Relaxed structures from a DFT study of interstitial C in Y3Al5O12 (Ia-3d)

They can include metastable forms and reference structures, such as a clean host or a free molecule. Learned potentials proposed many of the starting structures, and made any amorphous part.

A periodic cell (Al40CO96Y24, atomic moments summing to 1.3 μB), relaxed in r2SCAN:
161
Lattice="0 0 -12.0104 0 12.0104 0 12.0104 0 0" pbc="T T T"
Y 3.039 1.508 -11.991
Al 2.997 4.508 -12.004
Al 0 6.002 -12.002
Al 6.004 6.004 -12.003
Y 3.007 7.502 -11.995
Al 3.027 10.495 -11.991
Y 9.004 10.505 -12.005
Al 6.018 12.002 -12.008
Al 12.002 12.005 -11.999
O 5.407 1.785 -11.643
O 6.603 4.222 -11.633
O 0.601 7.787 -11.64
O 11.386 10.218 -11.617
O 7.797 0.369 -11.409
O 4.218 5.633 -11.398
O 10.22 6.374 -11.404
O 1.803 11.64 -11.416
O 9.61 2.63 -10.806
O 2.397 3.371 -10.791
O 8.4 8.633 -10.796
O 3.624 9.364 -10.782
Y 0.002 3 -10.517
Al 6.006 3.001 -10.507
Y 6.01 8.999 -10.503
Al 12.006 8.998 -10.51
O 11.639 0.616 -10.249
O 0.367 5.4 -10.215
O 6.373 6.608 -10.219
O 5.644 11.405 -10.218
O 3.377 1.209 -9.611
O 8.638 4.784 -9.617
O 2.636 7.209 -9.615
O 9.358 10.792 -9.633
O 7.22 2.392 -9.379
O 4.787 3.599 -9.375
O 10.786 8.391 -9.389
O 1.224 9.595 -9.39
Al 10.491 0.003 -9.063
Y 1.516 11.989 -9.051
Y 7.501 0 -9.005
Al 2.997 2.997 -9
Al 9.007 2.997 -9.014
Al 1.505 5.997 -9.007
Y 4.506 5.999 -9.004
Al 7.505 5.998 -9.009
Y 10.504 5.996 -9.015
Al 3.015 8.993 -9.004
Al 9.002 9.001 -9.013
Al 4.505 12.001 -9.004
O 1.209 2.398 -8.645
O 10.793 3.597 -8.637
O 4.798 8.385 -8.637
O 7.218 9.609 -8.634
O 9.383 1.212 -8.414
O 2.633 4.785 -8.397
O 8.636 7.213 -8.407
O 3.383 10.775 -8.416
O 11.622 11.375 -7.879
O 5.629 0.607 -7.79
O 6.376 5.393 -7.793
O 0.368 6.616 -7.802
Al 0.003 2.997 -7.503
Y 5.997 2.997 -7.506
Y 0.01 8.953 -7.536
Al 6.001 9.004 -7.504
O 3.598 2.629 -7.216
O 8.395 3.365 -7.228
O 2.417 8.619 -7.231
O 9.607 9.372 -7.236
O 1.803 0.352 -6.748
O 10.215 5.637 -6.619
O 4.219 6.364 -6.607
O 7.782 11.648 -6.623
O 0.59 4.245 -6.391
O 6.607 7.792 -6.373
O 5.395 10.221 -6.374
O 11.415 1.794 -6.342
Al 11.976 11.943 -6.186
Al 5.994 -0.001 -6.011
Al 2.964 1.487 -6.015
Y 9.004 1.503 -6.002
Y 3.003 4.492 -5.998
Al 8.983 4.516 -6.026
Al 6.001 6.005 -6.006
Al 12.007 6.034 -6.021
Al 3.01 7.499 -6.003
Y 9.004 7.511 -6.012
Y 2.986 10.504 -6.009
Al 8.993 10.507 -6.03
O 0.617 10.155 -5.743
O 6.602 1.784 -5.631
O 5.398 4.217 -5.64
O 11.393 7.791 -5.639
O 10.22 11.639 -5.455
O 4.192 0.359 -5.4
O 7.783 5.645 -5.403
O 1.783 6.376 -5.401
O 2.386 2.628 -4.787
O 9.58 3.4 -4.797
O 3.609 8.633 -4.788
O 8.399 9.386 -4.8
Al 5.993 3.004 -4.506
Y 11.908 3.202 -4.491
Al 0.009 9.02 -4.523
Y 6.006 9.007 -4.504
C 0.616 0.321 -4.378
O 11.623 5.454 -4.218
O 5.63 6.611 -4.216
O 6.392 11.409 -4.228
O 8.661 1.212 -3.614
O 3.371 4.79 -3.613
O 9.374 7.241 -3.622
O 0.422 1.255 -3.473
O 2.718 10.752 -3.508
O 4.785 2.4 -3.372
O 7.206 3.612 -3.376
O 1.216 8.419 -3.372
O 10.798 9.622 -3.386
Y 4.556 -0.001 -3.007
Al 7.523 0.003 -3.011
Al 2.991 3.003 -2.999
Al 8.97 3.035 -2.987
Y 1.507 6.018 -2.99
Al 4.503 5.996 -3.001
Y 7.498 6.026 -2.997
Al 10.491 6.037 -2.987
Al 3.034 8.982 -2.983
Al 9.013 9.011 -3.014
Y 10.509 11.983 -2.981
Al 1.644 11.905 -2.736
O 10.684 2.564 -2.571
O 1.208 3.67 -2.623
O 7.238 8.399 -2.635
O 4.825 9.582 -2.627
O 9.337 4.843 -2.388
O 3.373 7.209 -2.388
O 8.648 10.795 -2.401
O 2.74 1.191 -2.296
O 6.395 0.598 -1.79
O 5.636 5.401 -1.784
O 11.641 6.612 -1.782
O 0.366 11.313 -1.713
Y 5.994 3.014 -1.499
Al 11.999 3.02 -1.507
Al 6.029 8.995 -1.492
Y 12.003 8.986 -1.494
O 8.352 2.645 -1.205
O 3.606 3.388 -1.211
O 9.617 8.636 -1.219
O 2.411 9.364 -1.193
O 10.217 0.371 -0.625
O 1.787 5.646 -0.593
O 7.786 6.381 -0.595
O 4.244 11.616 -0.586
O 0.601 1.782 -0.395
O 5.406 7.788 -0.364
O 6.631 10.214 -0.364
O 11.412 4.229 -0.349
Al 8.998 1.507 -0.017
Y 9.003 4.506 -0.004
Al 9.007 7.506 0

A periodic cell (Al40CO96Y24, charge -2), relaxed in r2SCAN:
161
Lattice="0 0 -12.0104 0 12.0104 0 12.0104 0 0" pbc="T T T"
Al 3.026 4.493 -12.002
Al 0.014 5.984 -12.003
Al 8.981 7.47 -11.868
O 5.402 1.777 -11.642
O 6.598 4.2 -11.631
O 0.626 7.773 -11.628
O 11.466 10.249 -11.615
O 7.79 0.342 -11.411
O 4.229 5.636 -11.4
O 1.808 11.649 -11.399
O 10.215 6.292 -11.333
O 9.605 2.604 -10.795
O 2.41 3.359 -10.797
O 3.598 9.379 -10.799
O 8.334 8.624 -10.69
Y 0.003 2.988 -10.512
Al 6.007 2.982 -10.507
Y 6.015 9.011 -10.515
Al 12.009 8.993 -10.519
O 11.647 0.611 -10.226
O 0.386 5.38 -10.211
O 6.36 6.62 -10.23
O 5.629 11.407 -10.223
O 3.37 1.207 -9.616
O 8.617 4.765 -9.59
O 2.626 7.226 -9.618
O 9.382 10.786 -9.603
O 7.219 2.385 -9.368
O 4.779 3.578 -9.392
O 10.787 8.396 -9.384
O 1.212 9.607 -9.376
Y 4.485 6 -9.05
Al 4.506 0.004 -9.006
Al 3.004 2.994 -9.011
Al 9.011 2.994 -8.992
Al 1.5 6.01 -9.006
Al 7.481 5.984 -9.015
Y 10.51 5.976 -9.002
Al 2.994 9.01 -9.018
Al 8.994 9.016 -8.989
Y 1.499 12.004 -9.018
Y 7.516 12 -9.022
Al 10.511 12.004 -9.019
O 10.806 3.583 -8.663
O 4.775 8.418 -8.656
O 1.221 2.391 -8.638
O 7.2 9.648 -8.61
O 9.379 1.202 -8.406
O 2.632 4.786 -8.417
O 8.614 7.204 -8.422
O 3.369 10.8 -8.406
O 6.276 5.374 -7.879
O 5.638 0.611 -7.795
O 0.383 6.63 -7.796
O 11.647 11.414 -7.802
Al 0.002 3.004 -7.513
Y 6.019 3.034 -7.506
Al 5.966 9.04 -7.517
Y 11.995 8.997 -7.512
O 3.599 2.631 -7.233
O 8.454 3.368 -7.203
O 2.397 8.654 -7.227
O 9.612 9.384 -7.228
O 10.259 5.608 -6.704
O 1.787 0.382 -6.618
O 4.187 6.389 -6.632
O 7.789 11.645 -6.589
O 11.41 1.799 -6.374
O 0.615 4.22 -6.394
O 6.545 7.813 -6.404
O 5.372 10.248 -6.376
Al 5.937 6.002 -6.05
Y 8.924 7.449 -6.091
Al 6 0.022 -6.011
Al 12.005 0.011 -6.013
Al 2.998 1.515 -6.011
Y 9.011 1.535 -6.001
Y 2.986 4.513 -6.019
Al 11.993 6.013 -5.991
Al 2.982 7.516 -6.015
Y 2.989 10.522 -6.009
Al 9.015 10.505 -6.001
Al 9.028 4.57 -5.942
O 7.614 5.54 -5.705
O 0.614 10.237 -5.661
O 6.601 1.82 -5.638
O 5.311 4.212 -5.65
O 11.42 7.802 -5.641
O 4.207 0.384 -5.405
O 1.79 6.378 -5.411
O 10.22 11.661 -5.423
O 2.401 2.645 -4.794
O 9.644 3.395 -4.77
O 3.596 8.645 -4.802
O 8.422 9.342 -4.79
Y 12.008 3.043 -4.499
Al 6.006 3.054 -4.51
Y 5.97 8.991 -4.523
Al 12.003 9.034 -4.52
O 9.338 6.372 -4.305
O 0.373 0.615 -4.228
O 11.727 5.371 -4.194
O 5.655 6.617 -4.226
O 6.363 11.445 -4.234
O 8.64 1.285 -3.64
O 3.394 4.791 -3.602
O 2.624 10.804 -3.624
O 10.788 9.726 -3.459
O 4.803 2.413 -3.379
O 7.232 3.655 -3.38
O 1.207 8.415 -3.393
Al 1.499 0.008 -3.012
Y 4.495 0.001 -3.009
Y 10.515 0.04 -2.99
Al 7.474 0.115 -3.045
Al 3.019 3.009 -3.007
Al 9.025 3.051 -2.989
Y 1.511 5.995 -2.998
Al 4.535 6.009 -3.007
Y 7.62 6.111 -2.955
Al 10.49 6.052 -3.002
Al 2.989 9.013 -3.007
Al 8.952 9.239 -2.991
O 7.172 8.467 -2.7
O 10.813 2.402 -2.623
O 1.243 3.587 -2.62
O 4.772 9.636 -2.649
O 2.646 1.215 -2.41
O 3.39 7.229 -2.413
O 9.576 7.612 -2.39
O 8.591 10.936 -2.449
O 9.418 4.765 -2.27
O 6.347 0.64 -1.8
O 5.645 5.403 -1.78
O 11.747 6.504 -1.769
O 0.381 11.42 -1.795
Al 0.021 3 -1.493
Y 6.019 3.026 -1.507
Al 5.993 9.026 -1.516
Y 11.975 8.989 -1.513
O 8.389 2.593 -1.217
O 3.627 3.364 -1.211
C 9.661 8.582 -1.217
O 2.428 9.377 -1.222
O 10.237 0.357 -0.613
O 1.826 5.622 -0.58
O 4.22 11.643 -0.613
O 7.772 6.344 -0.532
O 0.625 1.773 -0.371
O 5.399 7.802 -0.383
O 6.582 10.234 -0.38
O 11.438 4.186 -0.337
Y 9.04 10.411 -0.05
Al 6.014 -0.001 -0.006
Y 3.013 1.495 -0.004
Al 9.007 1.464 -0.001
Y 9.016 4.477 0
Al 6.008 6.002 0
Y 2.995 7.504 -0.018
Al 3.007 10.509 -0.007
Al 0.011 11.999 -0.007

A periodic cell (Al40CO96Y24, charge -1, atomic moments summing to 0.7 μB), relaxed in r2SCAN:
161
Lattice="0 0 -12.0104 0 12.0104 0 12.0104 0 0" pbc="T T T"
Y 3.006 1.492 -12.009
Al 8.998 1.481 -12.007
Al 3.006 4.487 -11.978
Y 9.004 4.493 -11.995
Al 0.022 6.009 -11.983
Y 3 7.496 -12
Al 2.999 10.503 -12.001
Al 6.006 11.988 -12.006
Al 5.952 5.961 -11.934
Al 8.953 7.408 -11.828
O 11.411 10.228 -11.658
O 5.38 1.745 -11.624
O 6.549 4.155 -11.606
O 0.619 7.796 -11.626
O 7.787 0.345 -11.402
O 4.201 5.623 -11.356
O 1.784 11.643 -11.407
O 10.237 6.319 -11.233
O 9.601 2.619 -10.787
O 2.398 3.347 -10.777
O 3.589 9.375 -10.782
O 8.326 8.624 -10.699
Al 5.975 2.951 -10.481
Y 12.005 3.008 -10.505
Y 5.992 8.995 -10.485
Al 11.991 9.008 -10.52
O 11.638 0.606 -10.229
O 0.397 5.371 -10.202
O 5.624 11.392 -10.211
O 6.303 6.609 -10.136
O 3.36 1.206 -9.599
O 8.601 4.766 -9.583
O 2.627 7.22 -9.589
O 9.37 10.797 -9.62
O 7.205 2.369 -9.353
O 4.776 3.586 -9.351
O 10.78 8.418 -9.378
O 1.204 9.617 -9.387
Al 10.5 0.005 -9.019
Al 2.995 2.995 -8.988
Al 8.993 2.998 -8.998
Al 1.499 6.002 -8.986
Al 7.484 5.989 -8.976
Y 10.507 5.981 -8.979
Al 2.987 9.007 -9
Al 8.989 9.014 -8.988
Y 1.49 12.008 -9.004
Al 4.494 12.003 -8.997
Y 7.498 12.006 -9.007
Y 4.485 6.009 -8.949
O 1.205 2.402 -8.627
O 10.789 3.603 -8.633
O 4.769 8.418 -8.613
O 7.204 9.634 -8.597
O 9.373 1.216 -8.403
O 2.624 4.783 -8.377
O 8.627 7.208 -8.399
O 3.355 10.795 -8.394
O 5.619 0.606 -7.785
O 6.358 5.38 -7.756
O 0.365 6.61 -7.784
O 11.635 11.425 -7.802
Y 5.997 3.009 -7.485
Al 12.007 3.018 -7.493
Al 5.985 9.019 -7.487
Y 12.006 9.017 -7.525
O 3.598 2.635 -7.204
O 8.398 3.375 -7.205
O 2.39 8.637 -7.212
O 9.618 9.398 -7.237
O 1.784 0.388 -6.616
O 10.217 5.639 -6.596
O 4.212 6.377 -6.581
O 7.781 11.674 -6.622
O 11.403 1.807 -6.364
O 0.59 4.235 -6.355
O 6.585 7.794 -6.367
O 5.387 10.238 -6.361
Al 5.995 0.013 -6
Al 12.008 0.022 -6.013
Al 2.991 1.51 -5.991
Y 9.005 1.519 -6.003
Y 3 4.503 -5.987
Al 8.998 4.517 -5.983
Al 6.007 5.999 -5.967
Al 11.991 6.028 -5.972
Al 2.994 7.512 -5.993
Y 8.983 7.515 -6.038
Y 2.994 10.519 -6.01
Al 9.005 10.543 -6.048
O 11.451 7.825 -5.672
O 0.634 10.254 -5.676
O 6.596 1.8 -5.623
O 5.377 4.216 -5.615
O 4.205 0.378 -5.391
O 7.77 5.627 -5.396
O 1.79 6.371 -5.388
O 10.218 11.666 -5.43
O 2.391 2.642 -4.776
O 9.615 3.373 -4.79
O 3.615 8.648 -4.792
O 8.355 9.443 -4.847
Al 5.998 3.014 -4.482
Y 11.983 3.042 -4.489
Al 0.04 9.039 -4.546
Y 5.994 9.008 -4.497
O 0.371 0.619 -4.223
O 11.614 5.455 -4.174
O 5.65 6.616 -4.189
O 6.361 11.431 -4.217
O 9.406 7.276 -3.872
O 8.634 1.245 -3.619
O 3.397 4.78 -3.593
O 2.64 10.805 -3.604
O 10.846 9.707 -3.467
O 4.784 2.391 -3.357
O 7.208 3.613 -3.352
O 1.242 8.431 -3.406
Al 9.047 9.098 -3.162
Al 1.502 0.013 -3.012
Y 4.507 0.007 -2.989
Al 7.502 0.032 -3.015
Y 10.512 0.031 -3.005
Al 3.003 3.005 -2.989
Al 8.999 3.032 -3.001
Y 1.517 6 -3.014
Al 4.525 5.999 -2.978
Al 3.018 9.007 -3.004
Y 7.563 6.095 -2.915
Al 10.47 6.15 -2.909
O 7.213 8.412 -2.657
O 10.791 2.408 -2.624
O 1.216 3.612 -2.628
O 4.793 9.614 -2.623
O 2.633 1.218 -2.389
O 9.373 4.787 -2.424
O 3.384 7.222 -2.393
O 8.644 10.832 -2.448
O 6.375 0.601 -1.779
O 5.639 5.396 -1.752
O 11.815 6.62 -1.783
O 0.379 11.424 -1.789
Y 6.005 3.001 -1.483
Al 12.005 3.021 -1.496
O 9.501 7.091 -1.545
Y 0.065 9.034 -1.531
Al 6.006 8.986 -1.491
C 9.589 8.471 -1.325
O 8.396 2.627 -1.207
O 3.606 3.366 -1.195
O 2.407 9.376 -1.215
O 10.213 0.354 -0.609
O 1.81 5.619 -0.559
O 4.214 11.626 -0.603
O 0.596 1.798 -0.367
O 11.401 4.233 -0.362
O 6.608 10.204 -0.362
O 7.67 6.288 -0.338
O 5.375 7.787 -0.347
Al 12 0.006 -0.006
Y 9.009 10.431 -0.018

A periodic cell (Al40CO96Y24, charge +1, atomic moments summing to 0.6 μB), relaxed in r2SCAN:
161
Lattice="0 0 -12.0104 0 12.0104 0 12.0104 0 0" pbc="T T T"
Al 2.998 4.528 -11.952
Al 0.006 6 -12.009
Al 6.006 6.005 -12.007
Y 3.002 7.503 -11.993
Al 3.046 10.488 -11.975
Al 6.037 11.985 -11.997
Y 3.105 1.5 -11.895
O 5.422 1.773 -11.626
O 6.598 4.217 -11.637
O 0.607 7.789 -11.644
O 11.427 10.231 -11.649
O 7.806 0.364 -11.408
O 4.22 5.653 -11.368
O 10.229 6.366 -11.416
O 1.821 11.643 -11.42
O 9.615 2.632 -10.817
O 2.401 3.377 -10.763
O 8.411 8.623 -10.797
O 3.624 9.352 -10.765
Y 0.005 3.005 -10.537
Al 6.002 3.006 -10.498
Al 0.007 9.007 -10.516
Y 6.017 8.993 -10.5
O 11.645 0.618 -10.256
O 0.383 5.403 -10.228
O 6.377 6.612 -10.221
O 5.643 11.394 -10.205
O 8.628 4.793 -9.632
O 2.631 7.219 -9.6
O 9.361 10.788 -9.644
O 3.374 1.212 -9.548
O 7.215 2.401 -9.378
O 4.775 3.586 -9.352
O 10.799 8.404 -9.388
O 1.225 9.607 -9.382
Al 10.482 0.013 -9.078
Al 2.981 3.013 -8.98
Al 9.004 3.008 -9.036
Al 1.5 6.008 -9.003
Y 4.508 6.014 -9.007
Al 7.506 6.005 -9.01
Y 10.503 6.006 -9.033
Al 3.009 8.997 -8.99
Al 9.006 8.999 -9.017
Y 1.5 11.979 -9.048
Al 4.509 11.988 -8.985
Y 7.499 12.004 -9.014
O 1.211 2.411 -8.652
O 10.792 3.652 -8.692
O 4.791 8.386 -8.619
O 7.221 9.601 -8.634
O 9.357 1.217 -8.453
O 2.634 4.798 -8.381
O 8.643 7.211 -8.4
O 3.375 10.777 -8.389
O 11.601 11.374 -7.884
O 5.622 0.619 -7.781
O 6.372 5.402 -7.792
O 0.362 6.615 -7.795
Al 12.002 3.053 -7.557
Y 6.016 3.003 -7.507
Al 6.005 9.004 -7.499
Y 11.999 9.003 -7.523
O 8.391 3.374 -7.242
O 2.383 8.637 -7.203
O 9.607 9.369 -7.236
O 3.548 2.658 -7.132
O 1.737 0.325 -6.71
O 10.228 5.626 -6.603
O 4.2 6.367 -6.601
O 7.771 11.643 -6.636
O 11.282 1.851 -6.527
O 0.633 4.228 -6.377
O 6.605 7.785 -6.37
O 5.397 10.216 -6.366
Al 11.904 0.004 -6.203
Al 2.972 1.396 -6.088
Y 8.982 1.499 -6.037
Al 8.976 4.516 -6.034
Y 3.021 4.553 -6.017
Al 0.002 6.039 -6.019
Al 6.008 6.007 -6.006
Al 2.998 7.513 -5.993
Y 9.009 7.511 -6.012
Y 2.97 10.483 -5.968
Al 8.977 10.501 -6.038
Al 5.996 12.002 -6.016
O 6.591 1.788 -5.631
O 5.387 4.223 -5.644
O 11.419 7.811 -5.64
O 0.58 10.269 -5.642
O 10.193 11.638 -5.472
O 4.193 0.339 -5.411
O 7.783 5.642 -5.405
O 1.786 6.377 -5.389
O 9.55 3.391 -4.795
O 3.609 8.634 -4.779
O 8.402 9.379 -4.802
O 2.065 2.196 -4.713
O 0.114 0.829 -4.556
Y 11.79 3.177 -4.551
Al 5.986 3.009 -4.508
Al 0.01 9.033 -4.507
Y 6.017 8.996 -4.501
O 11.623 5.437 -4.221
O 5.62 6.591 -4.219
O 6.406 11.408 -4.229
C 1.325 1.124 -4.047
O 8.663 1.216 -3.619
O 3.352 4.72 -3.637
O 9.379 7.23 -3.618
O 2.723 10.755 -3.479
O 4.745 2.421 -3.396
O 7.2 3.596 -3.368
O 1.225 8.414 -3.374
O 10.805 9.632 -3.374
Al 7.541 0.001 -3.013
Al 8.98 3.001 -2.992
Y 1.493 6.005 -2.991
Al 4.496 5.963 -3.012
Y 7.499 6.011 -3.001
Al 10.497 6.029 -2.989
Al 3.037 8.977 -2.974
Al 9.02 9.009 -3.012
Y 4.601 11.971 -2.983
Y 10.521 12.006 -3.022
Al 3.046 3.012 -2.81
O 10.783 2.415 -2.641
O 1.244 3.6 -2.649
O 7.247 8.391 -2.638
O 4.835 9.573 -2.624
Al 1.778 11.977 -2.645
O 9.371 4.797 -2.409
O 3.366 7.18 -2.407
O 8.669 10.799 -2.413
O 2.913 1.21 -2.097
O 6.413 0.602 -1.789
O 5.631 5.389 -1.789
O 11.649 6.613 -1.788
O 0.376 11.41 -1.795
Al 0.017 2.988 -1.524
Y 6.02 3.002 -1.485
Y 0.006 8.99 -1.502
Al 6.043 8.985 -1.491
O 8.393 2.635 -1.221
O 9.628 8.633 -1.22
O 2.417 9.369 -1.188
O 3.661 3.434 -1.137
O 10.23 0.37 -0.631
O 1.792 5.634 -0.598
O 7.793 6.37 -0.61
O 4.289 11.572 -0.554
O 0.628 1.779 -0.394
O 11.422 4.213 -0.391
O 5.405 7.785 -0.366
O 6.655 10.203 -0.363
Al 0.004 0.013 -0.004
Al 9.01 1.497 -0.016
Y 9.012 4.503 -0.005
Al 9.013 7.5 -0.006
Y 9.017 10.498 0

A periodic cell (Al40CO96Y24, charge +3, atomic moments summing to 0.7 μB), relaxed in r2SCAN:
161
Lattice="0 0 -12.0104 0 12.0104 0 12.0104 0 0" pbc="T T T"
Al 11.955 0 -11.96
Al 8.993 1.509 -11.994
Al 2.964 4.512 -11.985
Y 9.002 4.505 -12.001
Al 12.004 5.986 -12.006
Y 3.009 7.49 -12.004
Al 8.979 7.497 -12.002
Y 8.989 10.512 -11.998
Al 3.063 10.557 -11.917
Y 3.027 1.535 -11.799
O 0.638 7.8 -11.662
O 5.381 1.786 -11.622
O 6.583 4.212 -11.636
O 11.376 10.205 -11.612
O 7.771 0.372 -11.41
O 4.188 5.642 -11.41
O 10.222 6.381 -11.418
O 1.797 11.658 -11.39
O 9.612 2.639 -10.786
O 8.384 8.641 -10.796
O 3.613 9.348 -10.817
O 2.383 3.407 -10.745
Al 5.995 3.007 -10.485
Y 11.982 3.006 -10.494
Al 0.006 8.994 -10.502
Y 6.021 8.993 -10.508
O 5.575 11.413 -10.263
O 11.634 0.61 -10.213
O 0.366 5.406 -10.23
O 6.366 6.604 -10.225
O 3.362 1.229 -9.557
O 8.636 4.795 -9.61
O 2.632 7.218 -9.628
O 9.36 10.801 -9.622
O 7.217 2.401 -9.37
O 10.797 8.395 -9.373
O 1.223 9.615 -9.382
O 4.77 3.595 -9.347
Y 7.499 0.007 -9.026
Al 10.483 0.006 -9.016
Al 2.977 3.034 -8.964
Al 9.005 3.01 -9.002
Al 1.493 6.013 -9.014
Y 4.509 6.008 -9.013
Al 7.504 6.01 -9.002
Y 10.499 6.012 -9.008
Al 2.999 8.996 -9.005
Al 9.005 9.015 -9.004
Y 1.481 11.99 -8.999
Al 4.505 12.001 -8.992
O 1.212 2.4 -8.621
O 10.797 3.615 -8.618
O 4.783 8.401 -8.641
O 7.214 9.628 -8.645
O 9.367 1.221 -8.394
O 2.623 4.806 -8.373
O 8.633 7.229 -8.396
O 3.369 10.786 -8.41
O 5.638 0.607 -7.792
O 6.371 5.395 -7.787
O 0.369 6.611 -7.791
O 11.618 11.407 -7.807
Al 0.008 3.014 -7.491
Y 6.03 3.02 -7.496
Al 6.007 9.007 -7.515
Y 11.997 9.004 -7.509
O 8.387 3.372 -7.213
O 2.382 8.638 -7.23
O 9.628 9.391 -7.215
O 3.567 2.668 -7.15
O 1.782 0.346 -6.66
O 10.226 5.632 -6.593
O 4.201 6.355 -6.634
O 7.824 11.652 -6.597
O 6.604 7.787 -6.383
O 5.413 10.223 -6.376
O 11.411 1.809 -6.338
O 0.646 4.215 -6.339
Al 3.044 1.409 -6.092
Al 11.998 12.007 -6.092
Y 8.992 1.511 -6.004
Al 8.976 4.523 -6.014
Y 3.017 4.567 -6.047
Al 6.007 6.008 -6.006
Al 12.009 6.037 -6.019
Al 2.993 7.495 -6.045
Y 9.006 7.517 -6.008
Y 3.013 10.469 -6.02
Al 9.047 10.524 -5.991
Al 6.041 11.996 -6.029
O 6.585 1.788 -5.616
O 5.363 4.223 -5.619
O 11.424 7.81 -5.632
O 0.609 10.265 -5.615
O 4.251 0.344 -5.424
O 7.772 5.643 -5.392
O 1.783 6.386 -5.392
O 10.281 11.668 -5.362
O 9.565 3.397 -4.776
O 3.646 8.577 -4.836
O 8.409 9.392 -4.792
O 2.262 2.295 -4.636
Al 5.961 3.001 -4.492
Y 11.806 3.169 -4.504
Al 0.006 9.028 -4.497
Y 6.048 8.995 -4.522
O 0.535 0.775 -4.202
O 11.617 5.433 -4.214
O 5.622 6.614 -4.217
O 6.406 11.403 -4.219
C 1.819 1.08 -4.011
O 2.739 10.669 -3.657
O 8.658 1.217 -3.603
O 3.341 4.809 -3.632
O 9.359 7.223 -3.611
O 4.68 2.408 -3.362
O 7.173 3.579 -3.353
O 10.783 9.61 -3.378
O 1.218 8.43 -3.334
Al 3.091 8.918 -3.105
Y 4.592 12.001 -3.108
Al 7.538 0.003 -2.996
Y 10.535 0.005 -2.984
Al 8.966 2.992 -2.977
Al 4.499 6.023 -3.005
Y 7.489 6.002 -3
Al 10.467 6.01 -2.994
Y 1.456 6.055 -3.007
Al 8.995 9.011 -3.016
Al 3.027 3.179 -2.907
O 2.326 1 -2.718
O 1.217 3.583 -2.668
O 4.81 9.574 -2.652
O 10.784 2.392 -2.625
O 7.231 8.4 -2.635
O 9.355 4.778 -2.4
O 3.355 7.233 -2.376
O 8.669 10.809 -2.387
Al 1.846 11.204 -2.285
O 6.363 0.615 -1.814
O 5.59 5.372 -1.787
O 11.615 6.6 -1.786
O 0.249 11.325 -1.728
Al 0.013 2.971 -1.496
Y 6.016 2.998 -1.473
Y 11.849 8.921 -1.47
Al 6.014 8.991 -1.506
O 2.351 9.698 -1.307
O 8.374 2.631 -1.201
O 3.525 3.305 -1.174
O 9.584 8.629 -1.214
O 4.122 11.73 -0.718
O 10.211 0.384 -0.585
O 1.781 5.636 -0.633
O 7.771 6.364 -0.608
O 0.647 1.761 -0.372
O 11.418 4.199 -0.375
O 5.386 7.781 -0.379
O 6.563 10.238 -0.383
Al 6.006 0.015 -0.018
Al 5.995 5.998 0.001

A periodic cell (Al20CO48Y12, charge +2), relaxed in r2SCAN:
81
Lattice="6.0052 6.0052 -6.0052 6.0052 6.0052 6.0052 6.0052 -6.0052 -6.0052" pbc="T T T"
O 11.615 0.607 -10.294
Al 10.489 0.024 -9.075
Al 9.017 -2.974 -8.969
Al 9.046 2.948 -8.991
O 13.246 2.29 -8.592
O 9.363 1.199 -8.403
Al 12.022 2.97 -7.508
O 8.395 3.367 -7.212
O 7.739 -0.371 -6.641
O 6.606 -4.225 -6.403
O 11.294 1.792 -6.419
O 12.617 4.207 -6.377
Al 11.663 -0.052 -6.179
Al 8.899 -1.522 -6.009
Y 8.908 1.515 -5.967
Al 9.019 4.503 -6.019
Y 14.988 4.517 -6.004
O 6.584 1.79 -5.638
O 7.788 5.645 -5.467
O 10.082 -0.378 -5.402
O 13.787 6.36 -5.397
O 8.361 -2.662 -4.779
O 14.408 2.653 -4.729
O 9.572 3.413 -4.75
Y 6.022 -3.023 -4.511
Al 6.002 3.027 -4.524
Y 11.873 3.184 -4.506
O 12.124 0.704 -4.424
O 6.41 -0.617 -4.228
O 11.604 5.423 -4.199
O 8.632 1.218 -3.583
O 15.373 4.798 -3.622
O 9.369 7.207 -3.635
O 4.791 2.414 -3.396
O 7.221 3.616 -3.39
O 13.222 8.423 -3.401
Y 7.503 5.957 -3.226
Y 4.599 -0.036 -2.982
Al 7.513 -0.011 -3.001
Y 10.448 -0.033 -2.953
Al 8.978 3 -2.967
Al 10.481 6.025 -2.957
Y 13.5 6.015 -2.998
Al 8.99 8.974 -2.997
O 4.841 -2.434 -2.654
O 13.202 3.599 -2.651
O 10.764 2.42 -2.634
O 8.62 -1.244 -2.389
O 2.768 1.222 -2.263
O 9.3 4.864 -2.293
O 5.677 5.445 -1.881
O 6.399 0.61 -1.783
O 11.627 6.629 -1.776
Y 6.009 2.988 -1.524
Al 11.998 2.994 -1.508
Y 12.019 8.993 -1.528
O 8.374 2.647 -1.191
O 3.615 3.421 -1.207
O 9.609 8.605 -1.196
O 10.196 0.358 -0.652
O 4.251 -0.4 -0.598
O 11.389 4.202 -0.365
Al 11.99 0.022 -0.056
Al 6.012 0.017 -0.004
Y 3.061 1.515 0.008
Al 8.988 1.484 -0.009
Al 12.013 5.988 -0.007
Y 9.057 4.438 0.06
O 7.67 6.504 0.062
Al 9.202 7.593 0.137
O 5.41 1.796 0.349
O 6.495 4.289 0.342
O 11.413 10.236 0.323
O 10.258 6.326 0.627
O 9.621 2.597 1.202
C 7.391 6.603 1.384
Al 5.98 3.022 1.488
O 8.754 4.691 2.473
O 4.763 3.605 2.638
Al 7.763 5.925 3.2
O 6.384 5.447 4.137
